Relaxed structures: CaPbSn2O6

In CaPbSn2O6, every Pb atom was replaced by Ge, Sr or Ba. Each began in the structure of CaPbSn2O6, and the atoms and the lattice relaxed within its symmetry.

CaPbSn2O6 (P4/mmm), unstable to distortion according to a learned potential, relaxed in r2SCAN (VASP):
{"group": "P4/mmm", "cell": {"a": 4.051, "c": 8.106}, "sites": [["Ca", "1d", 0.5, 0.5, 0.5], ["O", "1a", 0, 0, 0], ["O", "1b", 0, 0, 0.5], ["O", "4i", 0, 0.5, 0.2584], ["Pb", "1c", 0.5, 0.5, 0], ["Sn", "2g", 0, 0, 0.2525]]}

CaPbSn2O6 (P4/mmm), unstable to distortion according to a learned potential, relaxed in MS2 (VASP):
{"group": "P4/mmm", "cell": {"a": 4.043, "c": 8.088}, "sites": [["Ca", "1d", 0.5, 0.5, 0.5], ["O", "1a", 0, 0, 0], ["O", "1b", 0, 0, 0.5], ["O", "4i", 0, 0.5, 0.2574], ["Pb", "1c", 0.5, 0.5, 0], ["Sn", "2g", 0, 0, 0.2517]]}

CaGeSn2O6 (P4/mmm), unstable to distortion according to a learned potential, relaxed in r2SCAN (VASP):
{"group": "P4/mmm", "cell": {"a": 4.02, "c": 8.041}, "sites": [["Ca", "1d", 0.5, 0.5, 0.5], ["Ge", "1c", 0.5, 0.5, 0], ["O", "1a", 0, 0, 0], ["O", "1b", 0, 0, 0.5], ["O", "4i", 0, 0.5, 0.2536], ["Sn", "2g", 0, 0, 0.2494]]}

CaGeSn2O6 (P4/mmm), unstable to distortion according to a learned potential, relaxed in PBE (VASP):
{"group": "P4/mmm", "cell": {"a": 4.061, "c": 8.122}, "sites": [["Ca", "1d", 0.5, 0.5, 0.5], ["Ge", "1c", 0.5, 0.5, 0], ["O", "1a", 0, 0, 0], ["O", "1b", 0, 0, 0.5], ["O", "4i", 0, 0.5, 0.2539], ["Sn", "2g", 0, 0, 0.2493]]}

CaGeSn2O6 (P4/mmm), unstable to distortion according to a learned potential, relaxed in MS2 (VASP):
{"group": "P4/mmm", "cell": {"a": 4.015, "c": 8.029}, "sites": [["Ca", "1d", 0.5, 0.5, 0.5], ["Ge", "1c", 0.5, 0.5, 0], ["O", "1a", 0, 0, 0], ["O", "1b", 0, 0, 0.5], ["O", "4i", 0, 0.5, 0.2531], ["Sn", "2g", 0, 0, 0.2489]]}

CaSrSn2O6 (P4/mmm), unstable to distortion according to a learned potential, relaxed in r2SCAN (VASP):
{"group": "P4/mmm", "cell": {"a": 4.045, "c": 8.089}, "sites": [["Ca", "1d", 0.5, 0.5, 0.5], ["O", "1a", 0, 0, 0], ["O", "1b", 0, 0, 0.5], ["O", "4i", 0, 0.5, 0.2542], ["Sn", "2g", 0, 0, 0.2519], ["Sr", "1c", 0.5, 0.5, 0]]}

CaSrSn2O6 (P4/mmm), unstable to distortion according to a learned potential, relaxed in MS2 (VASP):
{"group": "P4/mmm", "cell": {"a": 4.046, "c": 8.09}, "sites": [["Ca", "1d", 0.5, 0.5, 0.5], ["O", "1a", 0, 0, 0], ["O", "1b", 0, 0, 0.5], ["O", "4i", 0, 0.5, 0.2543], ["Sn", "2g", 0, 0, 0.252], ["Sr", "1c", 0.5, 0.5, 0]]}

CaBaSn2O6 (P4/mmm), unstable to distortion according to a learned potential, relaxed in r2SCAN (VASP):
{"group": "P4/mmm", "cell": {"a": 4.08, "c": 8.152}, "sites": [["Ba", "1c", 0.5, 0.5, 0], ["Ca", "1d", 0.5, 0.5, 0.5], ["O", "1a", 0, 0, 0], ["O", "1b", 0, 0, 0.5], ["O", "4i", 0, 0.5, 0.2608], ["Sn", "2g", 0, 0, 0.2547]]}

CaBaSn2O6 (P4/mmm), unstable to distortion according to a learned potential, relaxed in MS2 (VASP):
{"group": "P4/mmm", "cell": {"a": 4.078, "c": 8.146}, "sites": [["Ba", "1c", 0.5, 0.5, 0], ["Ca", "1d", 0.5, 0.5, 0.5], ["O", "1a", 0, 0, 0], ["O", "1b", 0, 0, 0.5], ["O", "4i", 0, 0.5, 0.2607], ["Sn", "2g", 0, 0, 0.2546]]}

CaBaSn2O6 (P4/mmm), held on the lattice of CaPbSn2O6, relaxed in r2SCAN (VASP):
{"group": "P4/mmm", "cell": {"a": 4.051, "c": 8.106}, "sites": [["Ba", "1c", 0.5, 0.5, 0], ["Ca", "1d", 0.5, 0.5, 0.5], ["O", "1a", 0, 0, 0], ["O", "1b", 0, 0, 0.5], ["O", "4i", 0, 0.5, 0.2609], ["Sn", "2g", 0, 0, 0.2546]]}

CaBaSn2O6 (P4/mmm), held on the lattice of CaPbSn2O6, relaxed in PBE (VASP):
{"group": "P4/mmm", "cell": {"a": 4.095, "c": 8.194}, "sites": [["Ba", "1c", 0.5, 0.5, 0], ["Ca", "1d", 0.5, 0.5, 0.5], ["O", "1a", 0, 0, 0], ["O", "1b", 0, 0, 0.5], ["O", "4i", 0, 0.5, 0.2612], ["Sn", "2g", 0, 0, 0.2546]]}

CaBaSn2O6 (P4/mmm), held on the lattice of CaPbSn2O6, relaxed in MS2 (VASP):
{"group": "P4/mmm", "cell": {"a": 4.043, "c": 8.088}, "sites": [["Ba", "1c", 0.5, 0.5, 0], ["Ca", "1d", 0.5, 0.5, 0.5], ["O", "1a", 0, 0, 0], ["O", "1b", 0, 0, 0.5], ["O", "4i", 0, 0.5, 0.2609], ["Sn", "2g", 0, 0, 0.2545]]}
